Monoclinic CaCd3Zn2N2As2 from first principles

CaCd3Zn2N2As2 was modelled from Ca2ZnNAs (P21/m) by replacing 75% of the Ca by Cd in an ordered pattern.

r2SCAN: meta-GGA DFT (VASP), gave the structure
PBEsol: plane-wave DFT (VASP), relaxed for itself
PET-MAD-S 1.6: machine-learned potential, relaxed for itself

Computing times, on virtual CPUs of a shared Intel Xeon server
Method | k-points | One run
r2SCAN (VASP) | 6×9×5 | not given
r2SCAN (GPAW) | 6×9×5 | 11 min on 8 CPUs
PBEsol (VASP) | 6×9×5 | not given
HSE06 (VASP) | 3×5×3 | not given
PET-MAD-S 1.6 | n/a | under 1 s on 1 CPU
One run is the wall time to compute the 10-atom cell from scratch, at fixed geometry with those k-points, plus any analysis of its bands, orbitals and charges, which differs between methods.

A machine-learned potential finds that this structure, once disturbed, distorts and gains at least 34 meV per atom. The density of states is a broadened average over interpolated bands, and can be 20% or more from the value at the Fermi level itself.

The crystal is monoclinic (Pm). Its primitive cell in fractional coordinates:
a, b, c = 6.718, 3.746, 7.609 Å; α, β, γ = 90°, 107.75°, 90°
N 0.8219 0.75 0.8236
N 0.1781 0.25 0.1769
Cd 0.1458 0.75 0.3709
Cd 0.8563 0.25 0.6282
Cd 0.8147 0.25 0.0369
Ca 0.1834 0.75 0.9704
Zn 0.5242 0.75 0.7337
Zn 0.4777 0.25 0.2752
As 0.7129 0.75 0.3012
As 0.2848 0.25 0.6829

At 0 K, PET-MAD-S 1.6 finds it unstable, with imaginary vibration at the zone centre (down to 54i cm⁻¹).

Method | Formation energy (eV/atom) | Volume per atom (Å³) | Density of states within 0.4 eV of E_F (states/eV per atom)
r2SCAN | −0.178 | 18.24 | 0.10
PBEsol | −0.086 | 17.84 | 0.14
PET-MAD-S 1.6 | −0.207 | 18.02 | n/a

It has no band gap in r2SCAN.